Trigonal Al4Te2SeS from first principles

Al4Te2SeS was derived from In4Te2SeS (P3m1; itself made from InSe by substitution) by replacing In by Al, then rearranging the S and Se atoms into a pattern of space group P3.

GPAW relaxed the cell in PBE+D3(BJ), with GPAW's PBE PAW data sets, plane waves to 450 eV, Gaussian smearing of 0.02 eV, D3(BJ) dispersion. That geometry also served for the hybrid HSE06@PBE (GPAW).

Computing times, on virtual CPUs of a shared server
Method | k-points | One run
PBE+D3(BJ) (GPAW) | 4×4×1 | 2.4 min on 2 CPUs
r2SCAN+D3(BJ) (VASP) | 4×4×1 | not given
HSE06@PBE (GPAW) | 2×2×1 | 78 s on 4 CPUs
One run is the wall time to compute the 24-atom cell from scratch, at fixed geometry with those k-points, plus any analysis of its bands, orbitals and charges, which differs between methods.

Spin-orbit coupling is left out of the properties listed below, though the crystal holds Te. The formation energy's elemental references include the S8 molecule.

The crystal is trigonal, P3 (No. 143), with a = 6.673 Å, c = 16.470 Å. Its sites are S 1c (2/3, 1/3, 0.6382), 1a (0, 0, 0.6350), 1c (2/3, 1/3, 0.3627); Se 1b (1/3, 2/3, 0.6417), 1a (0, 0, 0.3558), 1b (1/3, 2/3, 0.3593); Al 3d (0.3359, 0.0127, 0.5784), 3d (0.3428, 0.0126, 0.4231), 1c (2/3, 1/3, 0.9209), 1a (0, 0, 0.9216), 1b (1/3, 2/3, 0.9207), 1c (2/3, 1/3, 0.0754), 1a (0, 0, 0.0763), 1b (1/3, 2/3, 0.0754); Te 3d (0.3327, 0.3323, 0.8367), 3d (0.6659, 0.0002, 0.1601).

At 0 K, the machine-learned potential PET-MAD-S 1.6+D3(BJ) finds no imaginary vibration at the zone centre.

Band gap (eV): PBE+D3(BJ) gives 0.86, HSE06@PBE gives 1.48
Formation energy (eV/atom): PBE+D3(BJ) gives −0.483
Volume per atom (Å³): PBE+D3(BJ) gives 26.46

In PBE+D3(BJ) the gap is indirect. The machine-learned potential PET-MAD-S 1.6+D3(BJ) disagrees on the formation energy, giving −0.632 eV/atom.